Relaxed structures: Al2CS

In Al2CS, one C atom in 8 was replaced by P, Ge or As. All runs used one cell of 32 atoms, in which the atoms and the lattice relaxed.

P substituting for C in Al2CS (P-4m2), 1 in 8, relaxed in r2SCAN (VASP):
{"group": "I-42m", "cell": {"a": 9.869, "c": 10.313}, "sites": [["Al", "8i", 0.1215, 0.1215, 0.4078], ["Al", "8i", 0.1445, 0.1445, 0.8897], ["Al", "16j", 0.1238, 0.3751, 0.5902], ["C", "2b", 0, 0, 0.5], ["C", "4c", 0, 0.5, 0], ["C", "8i", 0.2441, 0.2441, 0.5007], ["P", "2a", 0, 0, 0], ["S", "16j", 0.001, 0.2534, 0.2522]]}

P substituting for C in Al2CS (P-4m2), 1 in 8, relaxed in PBEsol (GPAW):
{"group": "I-42m", "cell": {"a": 9.877, "c": 10.332}, "sites": [["Al", "8i", 0.1215, 0.1215, 0.4078], ["Al", "8i", 0.1446, 0.1446, 0.8894], ["Al", "16j", 0.1238, 0.3751, 0.5902], ["C", "2b", 0, 0, 0.5], ["C", "4c", 0, 0.5, 0], ["C", "8i", 0.244, 0.244, 0.501], ["P", "2a", 0, 0, 0], ["S", "16j", 0.0014, 0.2536, 0.2523]]}

Ge substituting for C in Al2CS (P-4m2), 1 in 8, relaxed in r2SCAN (VASP):
{"group": "I-42m", "cell": {"a": 9.914, "c": 10.339}, "sites": [["Al", "8i", 0.1201, 0.1201, 0.405], ["Al", "8i", 0.1464, 0.1464, 0.8888], ["Al", "16j", 0.1237, 0.3748, 0.5914], ["C", "2b", 0, 0, 0.5], ["C", "4c", 0, 0.5, 0], ["C", "8i", 0.2411, 0.2411, 0.5001], ["Ge", "2a", 0, 0, 0], ["S", "16j", 0.0002, 0.2551, 0.2535]]}

Ge substituting for C in Al2CS (P-4m2), 1 in 8, relaxed in PBEsol (GPAW):
{"group": "I-42m", "cell": {"a": 9.926, "c": 10.353}, "sites": [["Al", "8i", 0.12, 0.12, 0.4051], ["Al", "8i", 0.1474, 0.1474, 0.8884], ["Al", "16j", 0.1238, 0.3749, 0.591], ["C", "2b", 0, 0, 0.5], ["C", "4c", 0, 0.5, 0], ["C", "8i", 0.2407, 0.2407, 0.5005], ["Ge", "2a", 0, 0, 0], ["S", "16j", 0.0006, 0.2553, 0.2534]]}

As substituting for C in Al2CS (P-4m2), 1 in 8, relaxed in r2SCAN (VASP):
{"group": "I-42m", "cell": {"a": 9.899, "c": 10.329}, "sites": [["Al", "8i", 0.1208, 0.1208, 0.4079], ["Al", "8i", 0.1477, 0.1477, 0.8866], ["Al", "16j", 0.1236, 0.3751, 0.5896], ["As", "2a", 0, 0, 0], ["C", "2b", 0, 0, 0.5], ["C", "4c", 0, 0.5, 0], ["C", "8i", 0.2429, 0.2429, 0.5005], ["S", "16j", 0.0009, 0.2542, 0.2529]]}

As substituting for C in Al2CS (P-4m2), 1 in 8, relaxed in PBEsol (GPAW):
{"group": "I-42m", "cell": {"a": 9.907, "c": 10.348}, "sites": [["Al", "8i", 0.1209, 0.1209, 0.4079], ["Al", "8i", 0.148, 0.148, 0.8862], ["Al", "16j", 0.1237, 0.3752, 0.5895], ["As", "2a", 0, 0, 0], ["C", "2b", 0, 0, 0.5], ["C", "4c", 0, 0.5, 0], ["C", "8i", 0.2429, 0.2429, 0.5009], ["S", "16j", 0.0014, 0.2545, 0.2531]]}
